Relaxed structures: CdSnHg2Te4

In CdSnHg2Te4, a fraction x of the Te atoms was replaced by S. Every composition used one cell of 16 atoms with 8 of these sites, and the atoms and the lattice relaxed.

CdSnHg2Te4 (P4/mmm), relaxed in PBEsol (VASP):
{"group": "P4/mmm", "cell": {"a": 4.303, "c": 12.085}, "sites": [["Cd", "1c", 0.5, 0.5, 0], ["Hg", "2g", 0, 0, 0.2475], ["Sn", "1d", 0.5, 0.5, 0.5], ["Te", "1a", 0, 0, 0], ["Te", "1b", 0, 0, 0.5], ["Te", "2h", 0.5, 0.5, 0.2466]]}

CdSnHg2Te2S2 (P4/mmm), relaxed in PBEsol (VASP):
{"group": "P4/mmm", "cell": {"a": 4.052, "c": 12.105}, "sites": [["Cd", "1c", 0.5, 0.5, 0], ["Hg", "2g", 0, 0, 0.2366], ["S", "1a", 0, 0, 0], ["S", "1b", 0, 0, 0.5], ["Sn", "1d", 0.5, 0.5, 0.5], ["Te", "2h", 0.5, 0.5, 0.2427]]}

CdSnHg2S4 (P4/mmm), relaxed in PBEsol (VASP):
{"group": "P4/mmm", "cell": {"a": 3.895, "c": 11.028}, "sites": [["Cd", "1c", 0.5, 0.5, 0], ["Hg", "2g", 0, 0, 0.2443], ["S", "1a", 0, 0, 0], ["S", "1b", 0, 0, 0.5], ["S", "2h", 0.5, 0.5, 0.2466], ["Sn", "1d", 0.5, 0.5, 0.5]]}
